Computed properties of Nb3WAl2B2 (P3m1)

Nb3WAl2B2 was derived from Nb3CrAl2C2 (P3m1) by replacing C by B, then replacing Cr by W.

We optimised the atoms and lattice with plane-wave r2SCAN in our DFT code, keeping the symmetry. For comparison we relaxed it with the hybrid HSE06 (our DFT code) and PBEsol (our DFT code).

Computing times, on virtual CPUs of a shared AMD EPYC server
Method | k-points | One run
r2SCAN (our DFT code) | 14×14×3 | 65 s on 1 CPU
r2SCAN (VASP) | 14×14×3 | not given
PBEsol (our DFT code) | 14×14×3 | 40 s on 1 CPU
TPSS (VASP) | 14×14×3 | not given
MS-B86bl (VASP) | 14×14×3 | not given
HSE06 (our DFT code) | 11×11×3 | 80 s on 4 CPUs
HISS (our DFT code) | 11×11×3 | 74 s on 4 CPUs
PBEsol+DMFT (w2dynamics) | 14×14×4 | not given
One run is the wall time to compute the 8-atom cell from scratch, at fixed geometry with those k-points, plus any analysis of its bands, orbitals and charges, which differs between methods. DMFT's k-points and times are for primitive cells, which can have fewer atoms, and one run covers its bands and all the iterations of its loop.

HSE06 tends to make a metal's bands too wide and its moments too large, so a GGA is often nearer to measurement. The density of states is a broadened average over interpolated bands, and can be 20% or more from the value at the Fermi level itself.

Formation energy (eV/atom): r2SCAN gives −0.417, HSE06 gives −0.475, PBEsol gives −0.394
Volume per atom (Å³): r2SCAN gives 14.84, HSE06 gives 14.66, PBEsol gives 14.62
Bulk modulus (GPa): PBEsol gives 173
Density of states at E_F (states/eV per atom): r2SCAN gives 0.37, HSE06 gives 0.32, PBEsol gives 0.37
Shear modulus (GPa): PBEsol gives 113
Debye temperature from elasticity (K): PBEsol gives 519

It has no band gap in r2SCAN, and the states at the Fermi level are mainly Nb d and W d. It has none in HSE06 or HISS either. RPA@r2SCAN in the program VASP has no result, as it didn't converge within the allowed steps. Dynamical mean-field theory (PBEsol+DMFT in w2dynamics; U = 3 eV and J = 0.48 eV on Nb d) describes the paramagnet at 600 K. Such results depend on U and J. The paramagnet is a Fermi liquid. It has a mass enhancement of 1.1 and no large unscreened d moment.

At 0 K, PBEsol finds no imaginary vibration at the zone centre.

data_Nb3WAl2B2
_symmetry_space_group_name_H-M 'P3m1'
_symmetry_Int_Tables_number 156
_cell_length_a 3.147
_cell_length_b 3.147
_cell_length_c 13.839
_cell_angle_alpha 90
_cell_angle_beta 90
_cell_angle_gamma 120
loop_
_atom_site_label
_atom_site_fract_x
_atom_site_fract_y
_atom_site_fract_z
B1 0.6667 0.3333 0.424
B2 0.6667 0.3333 0.9157
Al1 0 0 0.6777
Al2 0.3333 0.6667 0.1697
W1 0.3333 0.6667 0.8305
Nb1 0 0 0.0084
Nb2 0 0 0.3313
Nb3 0.3333 0.6667 0.517